NiMn3Te4 (C2/m)

This crystal was derived from CrMn3Te4 (C2/m; itself made from MnTe by substitution) by replacing Cr by Ni.

How was it computed?
We optimised the atoms and lattice with plane-wave PBE in VASP, keeping the symmetry. We then ran r2SCAN (our DFT code) on the result. For comparison we relaxed it with the machine-learned potential MACE-MPA-0.

Computing times, on virtual CPUs of a shared Intel Xeon (Granite Rapids) server
Method | k-points | One run
PBE (VASP) | 9×9×6 | not given
r2SCAN (our DFT code) | 9×9×6 | 2.3 min on 6 CPUs
HSE03 (our DFT code) | 5×5×3 | 3.3 min on 12 CPUs
MACE-MPA-0 | n/a | under 1 s on 1 CPU
One run is the wall time to compute the 8-atom cell from scratch, at fixed geometry with those k-points, plus any analysis of its bands, orbitals and charges, which differs between methods.

The density of states is a broadened average over interpolated bands, and can be 20% or more from the value at the Fermi level itself. The formation energy's elemental references include antiferromagnetic fcc Mn. Bulk NiMn3Te4 was computed with one antiparallel order, which can lower its symmetry. At its relaxed geometry under PBE, the parallel order ends about 55 meV per magnetic atom higher, and no other order was tried.

Where are the atoms?
The crystal is monoclinic (C2/m). Its primitive cell in fractional coordinates:
a, b, c = 7.241, 7.241, 7.109 Å; α, β, γ = 119.02°, 119.02°, 32.71°
Ni 0 0 0
Mn 0.7514 0.7514 0.7596
Mn 0.2486 0.2486 0.2404
Mn 0.5 0.5 0.5
Te 0.8764 0.8764 0.5489
Te 0.6174 0.6174 0.9558
Te 0.3826 0.3826 0.0442
Te 0.1236 0.1236 0.4511

What does the calculation predict?
Property | Method and value
Formation energy (eV/atom) | PBE gives −0.128, MACE-MPA-0 gives −0.139
Spin moment per atom (μB) | PBE gives 0.44, r2SCAN gives 0.38
Volume per atom (Å³) | PBE gives 21.72, MACE-MPA-0 gives 22.02
Bulk modulus (GPa) | MACE-MPA-0 gives 40
Density of states at E_F (states/eV per atom) | PBE gives 0.47, r2SCAN gives 0.24

It has no band gap in PBE, and the states at the Fermi level are mainly Mn d, Ni d and Te p. LDA in our DFT code disagrees on the volume per atom, giving 18.04 Å³.

What is known of its stability?
At 0 K, MACE-MPA-0 finds a vibration that is very soft or unstable.